Relaxed structures: Sr4Zn

One point defect at a time was put into Sr4Zn: Zn vacancy; Sr vacancy (12-fold site). The perfect cell has 35 atoms. Its lattice was held, and the atoms relaxed.

Sr4Zn (Pm-3m), relaxed in PBEsol:
{"group": "Pm-3m", "cell": {"a": 6.174}, "sites": [["Sr", "1a", 0, 0, 0], ["Sr", "3c", 0, 0.5, 0.5], ["Zn", "1b", 0.5, 0.5, 0.5]]}

A neutral Zn vacancy in Sr4Zn (Pm-3m), 35-atom cell, relaxed in r2SCAN:
{"group": "R-3", "cell": {"a": 23.595, "c": 10.922}, "sites": [["Sr", "3a", 0, 0, 0], ["Sr", "9e", 0, 0.5, 0], ["Sr", "18f", 0.0234, 0.1173, 0.3362], ["Sr", "18f", 0.0237, 0.6185, 0.3306], ["Sr", "18f", 0.0477, 0.2381, 0.6675], ["Sr", "18f", 0.0713, 0.8581, 0.0001], ["Zn", "18f", 0.0467, 0.2364, 0.1695]]}

A neutral Zn vacancy in Sr4Zn (Pm-3m), 35-atom cell, relaxed in PBEsol:
{"group": "R-3", "cell": {"a": 23.103, "c": 10.695}, "sites": [["Sr", "3a", 0, 0, 0], ["Sr", "9e", 0, 0.5, 0], ["Sr", "18f", 0.0232, 0.1164, 0.3375], ["Sr", "18f", 0.0233, 0.6182, 0.3299], ["Sr", "18f", 0.0477, 0.238, 0.6674], ["Sr", "18f", 0.0715, 0.8584, 0.0002], ["Zn", "18f", 0.0462, 0.2357, 0.1711]]}

A neutral Sr vacancy (12-fold site) in Sr4Zn (Pm-3m), 35-atom cell, relaxed in r2SCAN:
{"group": "R-3", "cell": {"a": 23.595, "c": 10.922}, "sites": [["Sr", "9e", 0, 0.5, 0], ["Sr", "18f", 0.0232, 0.6171, 0.3364], ["Sr", "18f", 0.0232, 0.1195, 0.3361], ["Sr", "18f", 0.0469, 0.2399, 0.6627], ["Sr", "18f", 0.0714, 0.8571, 0.0005], ["Zn", "3b", 0, 0, 0.5], ["Zn", "18f", 0.0474, 0.2377, 0.1668]]}

A neutral Sr vacancy (12-fold site) in Sr4Zn (Pm-3m), 35-atom cell, relaxed in PBEsol:
{"group": "R-3", "cell": {"a": 23.103, "c": 10.695}, "sites": [["Sr", "9e", 0, 0.5, 0], ["Sr", "18f", 0.0231, 0.6172, 0.3366], ["Sr", "18f", 0.0233, 0.1193, 0.3348], ["Sr", "18f", 0.0471, 0.24, 0.662], ["Sr", "18f", 0.0712, 0.8574, 0.0006], ["Zn", "3b", 0, 0, 0.5], ["Zn", "18f", 0.0476, 0.2382, 0.1669]]}
